Relaxed structures from a DFT study of interstitial As in Sc2O3 (Ia-3)

They can include metastable forms and reference structures, such as a clean host or a free molecule. Learned potentials proposed many of the starting structures, and made any amorphous part.

A periodic cell (AsO96Sc64, charge +4, atomic moments summing to 0.9 μB), relaxed in r2SCAN:
161
Lattice="-9.8336 -9.8336 0 -9.8336 0 -9.8336 0 -9.8336 -9.8336" pbc="T T T"
O -11.301 -11.205 -18.692
As -18.571 -18.572 -18.571
O -13.827 -13.375 -18.369
O -16.046 -15.671 -18.298
Sc -12.649 -14.769 -17.189
Sc -11.97 -9.882 -17.158
Sc -14.756 -12.295 -16.857
Sc -9.909 -7.231 -16.677
O -16.04 -13.825 -16.151
O -8.537 -8.924 -16.233
O -13.456 -10.776 -16.144
O -15.67 -18.298 -16.045
O -13.825 -16.152 -16.04
O -10.768 -11.227 -16.035
O -18.298 -16.046 -15.67
O -13.358 -13.465 -15.687
O -11.231 -8.522 -15.732
Sc -12.295 -16.857 -14.755
Sc -17.189 -12.65 -14.768
Sc -14.741 -14.742 -14.741
Sc -12.301 -11.959 -14.728
Sc -9.85 -9.861 -14.719
Sc -7.349 -7.721 -14.721
O -13.374 -18.37 -13.826
O -16.152 -16.04 -13.825
O -11.228 -13.462 -13.802
O -8.444 -11.121 -13.824
O -13.347 -8.547 -13.815
O -10.776 -16.144 -13.456
O -15.687 -13.359 -13.464
O -13.803 -11.228 -13.461
O -8.89 -8.439 -13.504
O -10.772 -6.313 -13.465
O -13.464 -15.689 -13.358
O -18.369 -13.827 -13.374
O -11.115 -10.765 -13.359
O -6.205 -8.893 -13.362
O -8.547 -13.817 -13.346
Sc -14.768 -17.19 -12.649
Sc -9.826 -12.289 -12.633
Sc -2.886 -9.833 -12.354
Sc -16.856 -14.756 -12.295
Sc -11.959 -14.728 -12.3
Sc -12.633 -9.827 -12.288
Sc -7.716 -9.837 -12.283
Sc -11.945 -4.926 -12.294
Sc -9.882 -17.158 -11.97
Sc -14.728 -12.301 -11.959
Sc -4.926 -12.295 -11.945
Sc -9.827 -7.373 -11.946
O -11.205 -18.692 -11.3
O -8.522 -15.733 -11.23
O -13.462 -13.803 -11.227
O -18.692 -11.301 -11.205
O -16.035 -10.768 -11.227
O -6.182 -10.771 -11.219
O -11.12 -8.883 -11.227
O -8.541 -5.844 -11.226
O -10.765 -13.359 -11.114
O -8.883 -11.228 -11.12
O -13.823 -8.445 -11.119
O -4.008 -8.428 -11.127
O -5.856 -6.297 -11.127
O -10.776 -3.469 -11.116
O -11.227 -16.035 -10.768
O -16.144 -13.456 -10.775
O -6.312 -13.466 -10.772
O -13.359 -11.116 -10.765
O -3.469 -11.117 -10.776
O -8.433 -8.543 -10.784
O -11.219 -6.183 -10.771
Sc -7.231 -16.678 -9.909
Sc -17.158 -11.971 -9.882
Sc -14.719 -9.85 -9.86
Sc -2.548 -7.684 -9.91
Sc -9.86 -14.719 -9.85
Sc -12.288 -12.634 -9.825
Sc -7.373 -11.946 -9.827
Sc -9.831 -9.831 -9.83
Sc -4.913 -9.848 -9.819
Sc -12.282 -7.716 -9.836
Sc -7.369 -7.029 -9.834
Sc -9.819 -4.914 -9.848
Sc -4.921 -4.915 -9.835
Sc -12.354 -2.887 -9.832
O -8.438 -13.504 -8.889
O -11.228 -11.12 -8.882
O -16.233 -8.537 -8.923
O -6.279 -8.549 -8.889
O -13.362 -6.205 -8.892
O -3.525 -6.197 -8.907
O -8.465 -3.522 -8.863
O -0.693 -8.617 -8.619
O -8.62 -0.693 -8.617
O -8.924 -16.233 -8.537
O -13.816 -13.348 -8.547
O -15.733 -11.231 -8.522
O -5.844 -11.226 -8.541
O -3.521 -8.864 -8.464
O -10.784 -8.434 -8.542
O -8.889 -6.28 -8.549
O -11.12 -13.824 -8.444
O -8.542 -10.785 -8.434
O -13.504 -8.891 -8.437
O -6.201 -5.85 -8.438
O -11.127 -4.009 -8.427
Sc -9.836 -12.283 -7.715
Sc -14.721 -7.35 -7.72
Sc -4.918 -7.369 -7.721
Sc -9.91 -2.549 -7.683
Sc -11.946 -9.828 -7.372
Sc -7.029 -9.833 -7.368
Sc -7.721 -4.918 -7.369
Sc -2.832 -4.894 -7.384
Sc -7.721 -14.722 -7.349
Sc -16.677 -9.909 -7.23
Sc -9.833 -7.369 -7.028
Sc -4.893 -2.496 -7.01
O -13.465 -10.773 -6.312
O -8.549 -8.89 -6.279
O -11.127 -5.857 -6.297
O -1.32 -5.795 -6.276
O -6.211 -3.978 -6.302
O -8.893 -13.363 -6.204
O -10.771 -11.219 -6.182
O -5.85 -8.438 -6.201
O -3.978 -6.303 -6.211
O -8.908 -3.525 -6.196
O -6.297 -11.128 -5.857
O -8.438 -6.202 -5.85
O -3.525 -3.625 -5.853
O -11.226 -8.542 -5.843
O -6.276 -1.32 -5.795
Sc -12.294 -11.946 -4.926
Sc -9.848 -9.819 -4.913
Sc -4.915 -9.836 -4.921
Sc -7.369 -7.721 -4.917
Sc -2.495 -7.011 -4.892
Sc -9.836 -4.922 -4.914
Sc -4.921 -4.922 -4.921
Sc -0.004 -4.888 -4.885
Sc -7.384 -2.832 -4.894
Sc -4.885 -0.005 -4.886
O -8.427 -11.127 -4.008
O -6.303 -6.211 -3.978
O -1.401 -3.637 -3.985
O -5.853 -3.525 -3.624
O -3.985 -1.402 -3.636
O -11.116 -10.777 -3.468
O -6.197 -8.908 -3.524
O -8.864 -8.465 -3.521
O -3.625 -5.854 -3.525
Sc -9.832 -12.355 -2.886
Sc -4.894 -7.385 -2.831
Sc -7.684 -9.911 -2.548
Sc -7.01 -4.893 -2.495
O -3.636 -3.986 -1.401
O -5.795 -6.276 -1.319
O -8.616 -8.62 -0.692
Sc -0.445 -0.445 -0.445
Sc -4.887 -4.886 -0.004

A periodic cell (AsO96Sc64, charge +3), relaxed in r2SCAN:
161
Lattice="-9.8336 -9.8336 0 -9.8336 0 -9.8336 0 -9.8336 -9.8336" pbc="T T T"
O -11.24 -11.109 -18.74
O -13.825 -13.344 -18.391
O -16.046 -15.685 -18.278
Sc -12.652 -14.739 -17.224
Sc -11.951 -9.824 -17.222
Sc -14.759 -12.277 -16.867
Sc -9.763 -7.449 -16.894
O -13.474 -10.759 -16.155
O -8.541 -8.927 -16.159
O -15.664 -18.297 -16.054
O -16.129 -13.776 -16.125
O -13.835 -16.132 -16.049
O -10.783 -11.189 -16.043
O -18.171 -16.138 -15.726
O -13.393 -13.456 -15.7
O -11.209 -8.454 -15.723
Sc -12.301 -16.845 -14.763
Sc -14.761 -14.755 -14.769
Sc -9.847 -14.737 -14.763
Sc -12.307 -11.932 -14.761
Sc -7.299 -7.82 -14.759
Sc -14.763 -19.648 -14.749
Sc -17.134 -12.606 -14.68
Sc -9.853 -9.822 -14.744
Sc -9.33 -5.42 -14.246
O -13.353 -18.378 -13.816
O -16.209 -16.034 -13.8
O -11.244 -13.447 -13.826
O -8.453 -11.088 -13.817
O -13.361 -8.537 -13.815
O -10.789 -16.133 -13.477
O -15.657 -13.341 -13.457
O -13.818 -11.21 -13.463
O -8.884 -8.375 -13.466
O -13.495 -15.683 -13.369
O -8.561 -13.795 -13.366
O -11.132 -10.748 -13.367
O -6.189 -8.911 -13.35
O -10.809 -6.412 -13.363
O -18.279 -13.774 -13.254
Sc -9.847 -12.282 -12.655
Sc -14.738 -17.214 -12.639
Sc -11.951 -14.745 -12.317
Sc -12.653 -9.835 -12.292
Sc -7.722 -9.845 -12.286
Sc -2.815 -9.821 -12.275
Sc -16.763 -14.74 -12.215
Sc -11.977 -4.986 -12.217
Sc -9.841 -17.199 -11.962
Sc -14.734 -12.264 -11.933
Sc -4.943 -12.294 -11.937
Sc -9.843 -7.451 -11.847
O -8.548 -5.866 -11.292
O -11.123 -18.73 -11.243
O -8.551 -15.691 -11.24
O -13.466 -13.812 -11.228
O -16.041 -10.763 -11.23
O -6.212 -10.77 -11.226
O -11.138 -8.918 -11.202
O -10.806 -3.539 -11.212
O -10.774 -13.351 -11.137
O -18.731 -11.222 -11.129
O -8.898 -11.23 -11.122
O -13.819 -8.437 -11.126
O -3.978 -8.441 -11.13
O -5.838 -6.316 -11.105
O -11.232 -16.036 -10.788
O -6.326 -13.459 -10.768
O -13.355 -11.119 -10.77
O -3.536 -11.122 -10.784
O -8.433 -8.562 -10.756
O -16.119 -13.445 -10.747
O -11.242 -6.209 -10.74
Sc -7.376 -16.866 -9.861
Sc -9.836 -14.761 -9.872
Sc -12.301 -12.655 -9.88
Sc -9.833 -9.821 -9.851
Sc -2.454 -7.729 -9.86
Sc -4.926 -14.745 -9.838
Sc -17.209 -11.93 -9.831
Sc -7.358 -11.934 -9.844
Sc -14.755 -9.828 -9.838
Sc -4.916 -9.833 -9.833
Sc -12.319 -7.732 -9.817
Sc -7.369 -7.027 -9.823
Sc -9.828 -4.897 -9.844
Sc -4.935 -4.916 -9.846
Sc -12.306 -2.798 -9.841
O -11.223 -11.132 -8.916
O -16.147 -8.541 -8.902
O -6.31 -8.536 -8.896
O -13.375 -6.204 -8.901
O -3.541 -6.208 -8.925
O -8.451 -3.618 -8.918
O -8.451 -13.437 -8.83
O -0.93 -8.43 -8.557
O -8.901 -6.298 -8.58
O -8.901 -16.141 -8.55
O -11.155 -13.882 -8.507
O -13.834 -13.361 -8.534
O -15.688 -11.227 -8.547
O -5.867 -11.211 -8.543
O -8.542 -10.742 -8.457
O -3.627 -8.883 -8.453
O -10.772 -8.438 -8.549
O -11.128 -3.966 -8.477
O -8.547 -0.933 -8.457
O -13.465 -8.896 -8.438
O -6.205 -5.85 -8.437
Sc -9.833 -12.172 -7.87
Sc -14.748 -7.375 -7.736
Sc -4.929 -7.392 -7.732
Sc -9.845 -2.442 -7.734
Sc -2.953 -4.917 -7.494
Sc -7.699 -14.795 -7.421
Sc -16.851 -9.849 -7.401
Sc -11.928 -9.785 -7.384
Sc -7.02 -9.806 -7.371
Sc -7.738 -4.903 -7.385
Sc -9.838 -7.349 -7.035
Sc -4.964 -2.448 -7.011
O -13.451 -10.749 -6.305
O -8.546 -8.878 -6.316
O -11.136 -5.839 -6.327
O -6.221 -3.974 -6.314
O -10.7 -11.16 -6.237
O -5.851 -8.422 -6.206
O -3.914 -6.299 -6.229
O -8.909 -3.506 -6.219
O -9.069 -13.556 -6.061
O -1.144 -5.679 -6.111
As -10.865 -13.717 -5.949
O -11.231 -8.528 -5.858
O -8.449 -6.189 -5.873
O -6.312 -1.284 -5.854
O -6.32 -11.109 -5.846
O -3.589 -3.595 -5.784
Sc -12.411 -11.796 -4.917
Sc -9.821 -9.794 -4.92
Sc -4.921 -9.823 -4.921
Sc -7.384 -7.705 -4.925
Sc -2.504 -7.05 -4.871
Sc -4.956 -4.912 -4.904
Sc -7.401 -2.799 -4.921
O -1.193 -3.772 -4.152
O -8.443 -11.117 -3.984
O -6.323 -6.198 -3.976
O -8.893 -8.426 -3.635
O -5.872 -3.516 -3.629
O -4.008 -1.376 -3.625
O -11.146 -10.835 -3.534
O -6.208 -8.885 -3.528
O -3.633 -5.849 -3.526
Sc -9.788 -12.245 -2.782
Sc -4.943 -7.373 -2.801
Sc -7.717 -9.807 -2.459
Sc -7.044 -4.907 -2.467
O -3.64 -3.986 -1.403
O -5.863 -6.305 -1.291
O -8.444 -8.542 -0.948
Sc -9.838 -9.828 -0.009

A periodic cell (AsO48Sc32, charge +5), relaxed in r2SCAN:
81
Lattice="0 0 -9.8336 0 9.8336 0 9.8336 0 0" pbc="T T T"
Sc 7.327 2.08 -9.79
Sc 4.966 4.921 -9.799
Sc 9.759 4.93 -9.783
Sc 7.366 7.043 -9.828
Sc 2.462 7.754 -9.83
Sc 4.928 9.815 -9.826
Sc 9.818 9.789 -9.786
O 1.398 6.178 -8.965
O 3.512 1.286 -8.933
O 6.309 3.615 -8.892
O 8.43 8.532 -8.874
O 3.981 8.438 -8.553
O 8.887 1.388 -8.531
O 0.971 3.527 -8.542
O 3.63 3.963 -8.456
O 5.878 6.311 -8.543
O 6.198 0.925 -8.447
O 8.556 5.823 -8.423
O 1.29 8.879 -8.443
Sc 4.925 2.446 -7.761
Sc 0.002 7.403 -7.785
Sc 2.149 4.966 -7.468
Sc 6.968 4.902 -7.418
Sc 2.823 9.781 -7.427
Sc 7.698 9.817 -7.387
Sc 4.923 7.374 -7.056
Sc 9.787 2.415 -7.044
O 8.463 3.932 -6.364
O 1.313 0.942 -6.308
O 4.067 1.304 -6.286
O 3.639 5.83 -6.304
O 0.975 6.353 -6.289
O 6.208 8.862 -6.324
O 5.79 3.51 -6.187
O 8.917 8.411 -6.194
O 3.521 8.522 -5.868
O 8.45 1.268 -5.842
O 6.329 6.183 -5.835
O 1.228 3.643 -5.563
Sc 9.488 5.254 -5.265
Sc 2.634 1.921 -5.094
Sc 7.288 2.758 -4.974
Sc 2.495 7.034 -4.968
Sc 9.813 9.769 -4.992
Sc 4.971 4.982 -4.942
Sc 7.334 7.771 -4.915
Sc 4.955 9.778 -4.934
O 6.297 1.278 -3.974
O 3.096 3.609 -3.867
O 8.388 6.277 -3.944
O 1.383 8.528 -3.946
As 1.202 3.702 -3.715
O 9.188 3.678 -3.656
O 1.265 5.55 -3.694
O 3.629 0.918 -3.592
O 1.049 1.807 -3.617
O 3.966 6.298 -3.604
O 5.859 8.432 -3.628
O 6.211 3.937 -3.536
O 8.563 8.951 -3.522
Sc 4.921 2.409 -2.767
Sc 9.775 7.455 -2.77
Sc 6.989 9.818 -2.457
Sc 7.708 4.956 -2.423
Sc 2.151 9.821 -2.422
Sc 2.987 5.087 -2.281
Sc 4.962 7.416 -2.091
Sc 9.657 2.274 -1.931
O 1.297 3.864 -1.819
O 6.22 5.855 -1.399
O 3.623 8.922 -1.407
O 8.467 0.838 -1.315
O 5.82 1.397 -1.295
O 3.988 3.58 -1.29
O 8.91 6.293 -1.279
O 0.942 8.445 -1.289
O 8.441 3.592 -0.953
O 1.326 1.279 -0.93
O 6.305 8.543 -0.937
O 3.605 6.276 -0.847
Sc 2.495 2.756 0

A periodic cell (AsO96Sc64, charge +5), relaxed in r2SCAN:
161
Lattice="-9.8336 -9.8336 0 -9.8336 0 -9.8336 0 -9.8336 -9.8336" pbc="T T T"
O -11.233 -11.117 -18.719
O -13.802 -13.35 -18.383
O -16.035 -15.665 -18.283
Sc -12.648 -14.759 -17.218
Sc -11.972 -9.843 -17.231
Sc -14.74 -12.27 -16.889
Sc -9.882 -7.409 -16.868
O -13.465 -10.782 -16.15
O -15.591 -18.322 -16.102
O -16.035 -13.819 -16.142
O -8.522 -8.876 -16.142
O -13.859 -16.12 -16.038
O -10.763 -11.214 -16.037
O -13.368 -13.464 -15.681
O -11.224 -8.548 -15.682
O -18.438 -16.02 -15.385
Sc -7.208 -7.926 -14.917
Sc -12.307 -16.865 -14.757
Sc -14.698 -14.684 -14.798
Sc -9.845 -14.738 -14.763
Sc -17.174 -12.634 -14.799
Sc -9.881 -9.884 -14.816
Sc -12.299 -11.935 -14.742
O -13.366 -18.375 -13.793
O -11.243 -13.445 -13.806
O -8.433 -10.995 -13.806
O -13.366 -8.549 -13.836
O -16.576 -16.062 -13.708
O -10.817 -16.132 -13.472
O -18.398 -14.115 -13.521
O -13.822 -11.236 -13.468
O -10.468 -6.146 -13.481
As -8.63 -6.12 -13.547
O -13.588 -15.696 -13.351
O -8.554 -13.766 -13.368
O -15.708 -13.359 -13.439
O -11.119 -10.724 -13.38
O -6.203 -8.903 -13.413
O -8.791 -8.008 -13.438
Sc -14.74 -17.257 -12.6
Sc -9.839 -12.276 -12.636
Sc -11.968 -14.742 -12.294
Sc -12.687 -9.849 -12.311
Sc -2.806 -9.819 -12.278
Sc -11.951 -4.867 -12.258
Sc -7.682 -9.843 -12.244
Sc -16.659 -14.583 -12.124
Sc -9.844 -17.205 -11.96
Sc -4.918 -12.291 -11.956
Sc -14.714 -12.235 -11.915
Sc -10 -7.543 -11.741
O -8.522 -5.959 -11.657
O -11.135 -18.717 -11.213
O -8.558 -15.688 -11.207
O -13.476 -13.807 -11.227
O -16.047 -10.761 -11.226
O -6.202 -10.745 -11.243
O -11.185 -8.992 -11.178
O -10.774 -13.354 -11.118
O -18.751 -11.217 -11.119
O -8.874 -11.218 -11.126
O -13.821 -8.443 -11.132
O -4.003 -8.425 -11.121
O -5.846 -6.255 -11.121
O -10.763 -3.525 -11.119
O -11.238 -16.03 -10.775
O -6.295 -13.447 -10.783
O -13.361 -11.118 -10.774
O -3.527 -11.114 -10.775
O -8.494 -8.547 -10.765
O -11.225 -6.228 -10.792
O -16.093 -13.397 -10.675
Sc -9.842 -19.646 -9.838
Sc -7.379 -16.858 -9.842
Sc -9.855 -14.757 -9.838
Sc -12.292 -12.638 -9.84
Sc -17.227 -11.896 -9.819
Sc -7.36 -11.943 -9.847
Sc -9.84 -9.884 -9.791
Sc -4.899 -9.85 -9.817
Sc -14.76 -9.824 -9.844
Sc -12.349 -7.753 -9.799
Sc -2.457 -7.712 -9.836
Sc -7.326 -7.067 -9.825
Sc -9.898 -4.869 -9.784
Sc -4.873 -4.91 -9.784
Sc -12.313 -2.778 -9.823
O -8.427 -13.462 -8.921
O -11.237 -11.122 -8.893
O -16.142 -8.536 -8.905
O -6.326 -8.547 -8.922
O -13.349 -6.2 -8.906
O -3.533 -6.208 -8.893
O -8.463 -3.631 -8.943
O -8.889 -6.318 -8.673
O -5.857 -11.222 -8.552
O -10.778 -8.441 -8.561
O -13.81 -13.346 -8.545
O -15.691 -11.221 -8.549
O -8.542 -10.776 -8.45
O -0.946 -8.427 -8.531
O -11.12 -3.986 -8.453
O -8.869 -16.12 -8.43
O -11.12 -13.81 -8.408
O -13.467 -8.893 -8.445
O -3.636 -8.893 -8.445
O -6.208 -5.875 -8.45
O -8.55 -0.929 -8.432
Sc -9.845 -12.25 -7.78
Sc -14.736 -7.356 -7.771
Sc -4.931 -7.39 -7.725
Sc -9.824 -2.45 -7.731
Sc -7.692 -14.679 -7.463
Sc -16.831 -9.869 -7.432
Sc -11.946 -9.826 -7.376
Sc -7.038 -9.831 -7.375
Sc -7.718 -4.91 -7.391
Sc -2.864 -4.905 -7.418
Sc -9.84 -7.373 -7.053
Sc -4.924 -2.457 -7.03
O -1.359 -5.884 -6.361
O -8.865 -13.308 -6.275
O -13.461 -10.774 -6.321
O -8.553 -8.893 -6.322
O -11.138 -5.861 -6.328
O -6.202 -3.974 -6.312
O -10.773 -11.259 -6.203
O -5.865 -8.454 -6.219
O -4.004 -6.323 -6.207
O -8.888 -3.507 -6.222
O -6.322 -11.136 -5.863
O -11.228 -8.548 -5.859
O -8.451 -6.196 -5.902
O -3.49 -3.63 -5.857
O -6.309 -1.273 -5.861
Sc -10.179 -14.405 -5.262
Sc -2.546 -7.059 -4.99
Sc -12.334 -11.887 -4.929
Sc -14.699 -9.876 -4.924
Sc -9.826 -9.829 -4.939
Sc -4.937 -9.83 -4.926
Sc -7.378 -7.708 -4.929
Sc -4.921 -4.895 -4.911
Sc -7.377 -2.781 -4.925
O -8.465 -11.237 -3.953
O -6.29 -6.191 -3.979
O -1.444 -3.557 -3.949
O -8.895 -8.46 -3.643
O -5.857 -3.512 -3.637
O -3.975 -1.383 -3.627
O -11.122 -10.745 -3.51
O -6.209 -8.889 -3.533
O -3.513 -5.882 -3.549
Sc -9.905 -12.204 -2.776
Sc -4.924 -7.371 -2.809
Sc -7.725 -9.826 -2.463
Sc -7.041 -4.904 -2.462
O -3.613 -3.971 -1.406
O -5.859 -6.302 -1.293
O -8.447 -8.541 -0.945
Sc -4.92 -4.907 -0.021

A periodic cell (AsO48Sc32, charge +5), relaxed in r2SCAN:
81
Lattice="0 0 -9.8336 0 9.8336 0 9.8336 0 0" pbc="T T T"
O 6.231 3.651 -9.153
O 3.556 1.269 -8.9
O 1.584 6.243 -8.87
O 8.448 8.536 -8.908
O 3.782 4.143 -8.666
O 5.714 6.092 -8.686
O 8.894 1.417 -8.577
O 6.225 0.948 -8.47
O 1.031 3.499 -8.528
O 8.585 5.858 -8.461
Sc 3.646 6.213 -8.546
O 3.975 8.273 -8.515
O 1.296 8.937 -8.51
Sc 4.947 2.384 -7.742
Sc 0.011 7.402 -7.716
Sc 2.808 0.011 -7.356
Sc 7.776 0.028 -7.391
Sc 7.084 4.903 -7.366
Sc 1.914 4.771 -7.172
Sc 9.828 2.396 -7.027
Sc 5.084 7.589 -6.822
O 3.608 5.88 -6.485
O 1.323 0.917 -6.32
O 5.889 3.538 -6.308
O 8.568 3.973 -6.337
O 3.999 1.407 -6.22
O 0.913 6.25 -6.198
O 8.937 8.438 -6.229
O 6.292 9.005 -6.247
O 8.477 1.283 -5.877
O 6.354 6.232 -5.937
O 1.34 3.562 -5.755
O 3.603 8.56 -5.82
Sc 7.408 2.789 -4.958
Sc 4.954 0.06 -4.866
Sc 2.481 2.08 -4.894
Sc 4.967 4.891 -4.947
Sc 9.793 4.9 -4.865
Sc 2.449 7.045 -4.915
Sc 7.457 7.732 -4.901
Sc 0.02 9.832 -4.925
O 6.359 1.297 -3.969
O 3.565 3.629 -3.975
O 8.432 6.184 -3.963
O 1.417 8.53 -4.007
O 3.994 6.295 -3.658
O 0.969 1.376 -3.641
O 8.897 3.493 -3.627
O 6.24 3.996 -3.6
O 5.88 8.423 -3.641
O 3.672 0.965 -3.505
O 1.316 5.852 -3.518
O 8.568 8.882 -3.55
Sc 5.014 2.435 -2.855
Sc 9.825 7.37 -2.848
Sc 2.12 0.028 -2.53
Sc 7.784 4.843 -2.491
Sc 2.836 4.906 -2.538
Sc 7.064 9.8 -2.48
Sc 4.952 7.391 -2.156
Sc 0.052 2.444 -2.136
O 8.556 0.954 -1.433
O 1.4 3.964 -1.385
O 0.854 8.509 -1.365
O 3.623 8.824 -1.427
O 5.857 1.325 -1.309
O 4.246 3.624 -1.27
O 6.196 5.607 -1.304
O 8.907 6.288 -1.298
O 1.431 1.283 -0.952
O 6.314 8.45 -0.961
O 8.527 3.613 -0.928
O 3.753 6.079 -0.783
As 5.142 4.712 -0.21
Sc 2.269 7.932 -0.158
Sc 7.422 2.067 -0.082
Sc 9.794 0.055 -0.027
Sc 2.46 2.768 -0.025
Sc 0.039 4.886 -0.033
Sc 7.471 7.014 -0.019
Sc 4.961 9.811 -0.036

A periodic cell (AsO96Sc64, charge +5), relaxed in r2SCAN:
161
Lattice="-9.8336 -9.8336 0 -9.8336 0 -9.8336 0 -9.8336 -9.8336" pbc="T T T"
O -11.235 -11.133 -18.739
O -15.932 -15.498 -18.469
O -14 -13.551 -18.484
Sc -12.623 -14.752 -17.165
Sc -11.899 -9.815 -17.223
Sc -9.873 -7.434 -16.833
Sc -14.609 -12.069 -16.621
O -16.093 -13.784 -16.311
O -15.677 -18.265 -16.051
O -13.803 -16.124 -16.117
O -13.403 -10.656 -16.069
O -8.541 -8.902 -16.142
O -10.762 -11.223 -16.042
O -13.343 -13.421 -15.744
O -11.223 -8.548 -15.691
O -18.347 -16.096 -15.573
Sc -12.273 -16.875 -14.752
Sc -9.825 -9.84 -14.758
Sc -14.742 -14.778 -14.745
Sc -17.247 -12.633 -14.718
Sc -12.23 -11.915 -14.71
Sc -7.359 -7.766 -14.734
O -16.124 -16.043 -13.859
O -13.345 -18.383 -13.81
O -11.227 -13.466 -13.822
O -8.442 -11.125 -13.82
O -13.343 -8.527 -13.797
O -10.773 -16.153 -13.467
O -15.687 -13.362 -13.535
O -13.807 -11.227 -13.472
O -8.892 -8.442 -13.467
O -13.464 -15.676 -13.404
O -18.393 -13.8 -13.351
O -11.116 -10.773 -13.359
O -6.199 -8.903 -13.356
O -10.786 -6.322 -13.445
O -8.531 -13.822 -13.348
Sc -9.849 -12.306 -12.684
Sc -14.742 -17.215 -12.649
Sc -7.75 -9.792 -12.353
Sc -16.857 -14.76 -12.302
Sc -11.933 -14.755 -12.298
Sc -12.642 -9.857 -12.289
Sc -2.789 -9.835 -12.308
Sc -11.91 -4.981 -12.308
Sc -9.83 -17.225 -11.96
Sc -14.742 -12.305 -11.956
Sc -4.913 -12.248 -11.958
Sc -9.808 -7.372 -11.94
O -11.116 -18.725 -11.237
O -8.466 -15.695 -11.209
O -13.441 -13.816 -11.24
O -9.009 -11.152 -11.18
O -16.031 -10.779 -11.234
O -6.243 -10.825 -11.239
O -11.137 -8.879 -11.24
O -8.539 -5.852 -11.226
O -10.723 -13.374 -11.127
O -18.731 -11.229 -11.127
O -13.82 -8.451 -11.137
O -3.989 -8.487 -11.118
O -5.848 -6.323 -11.141
O -10.838 -3.518 -11.118
O -11.178 -16.033 -10.76
O -16.134 -13.473 -10.803
O -3.541 -11.199 -10.778
O -13.355 -11.126 -10.769
O -8.438 -8.554 -10.777
O -11.215 -6.219 -10.762
O -6.118 -13.563 -10.584
Sc -7.595 -11.705 -9.976
As -14.571 -5.095 -10.009
Sc -9.837 -14.756 -9.862
Sc -14.757 -9.849 -9.851
Sc -12.274 -7.756 -9.899
Sc -7.417 -16.875 -9.837
Sc -14.739 -14.76 -9.844
Sc -12.281 -12.642 -9.843
Sc -17.203 -11.96 -9.844
Sc -19.656 -9.844 -9.845
Sc -9.902 -9.758 -9.828
Sc -4.887 -9.827 -9.84
Sc -2.45 -7.731 -9.84
Sc -7.361 -7.04 -9.841
Sc -9.817 -4.933 -9.826
Sc -12.229 -2.803 -9.827
O -13.475 -6.158 -9.125
O -8.272 -13.407 -8.866
O -11.231 -11.106 -8.883
O -6.304 -8.618 -8.895
O -16.145 -8.482 -8.887
O -3.509 -6.224 -8.9
O -8.452 -3.638 -8.895
O -13.78 -13.364 -8.558
O -15.688 -11.212 -8.555
O -10.804 -8.406 -8.556
O -0.928 -8.438 -8.551
O -8.887 -6.316 -8.551
O -8.839 -16.155 -8.506
Sc -6.23 -13.435 -8.52
O -5.881 -11.393 -8.49
O -8.555 -10.72 -8.486
O -3.623 -8.941 -8.458
O -11.048 -13.811 -8.446
O -13.464 -8.828 -8.436
O -6.192 -5.886 -8.449
O -11.183 -3.969 -8.438
O -8.548 -0.945 -8.446
Sc -9.864 -12.252 -7.716
Sc -14.755 -7.437 -7.72
Sc -4.905 -7.384 -7.725
Sc -9.814 -2.462 -7.714
Sc -16.869 -9.851 -7.379
Sc -11.953 -9.816 -7.362
Sc -7.706 -4.927 -7.38
Sc -2.793 -4.922 -7.389
Sc -7.033 -9.801 -7.336
Sc -7.961 -14.89 -7.153
Sc -9.819 -7.374 -7.033
Sc -4.906 -2.462 -7.043
O -13.455 -10.768 -6.312
O -8.537 -8.904 -6.312
O -1.278 -5.858 -6.312
O -11.129 -5.849 -6.324
O -6.194 -3.977 -6.297
O -8.947 -13.402 -6.192
O -10.761 -11.228 -6.212
O -5.866 -8.434 -6.189
O -3.98 -6.309 -6.21
O -8.887 -3.528 -6.201
O -11.214 -8.542 -5.861
O -8.436 -6.21 -5.852
O -3.516 -3.632 -5.863
O -6.304 -1.283 -5.862
O -6.264 -11.109 -5.802
Sc -12.292 -11.949 -4.929
Sc -14.738 -9.844 -4.928
Sc -9.84 -9.825 -4.909
Sc -7.387 -7.712 -4.9
Sc -2.46 -7.022 -4.94
Sc -9.82 -4.928 -4.927
Sc -4.899 -4.908 -4.933
Sc -7.37 -2.797 -4.935
Sc -4.921 -9.763 -4.841
Sc -0.075 -4.911 -4.846
O -8.437 -11.13 -3.987
O -6.313 -6.201 -3.911
O -1.427 -3.638 -3.945
O -8.888 -8.451 -3.627
O -5.862 -3.52 -3.567
O -3.982 -1.406 -3.619
O -11.123 -10.777 -3.534
O -6.194 -8.861 -3.49
O -3.612 -5.845 -3.534
Sc -9.849 -12.278 -2.796
Sc -4.85 -7.391 -2.839
Sc -7.716 -9.847 -2.457
Sc -7.028 -4.909 -2.52
O -3.675 -4.21 -1.272
O -5.622 -6.189 -1.241
O -8.425 -8.536 -0.934
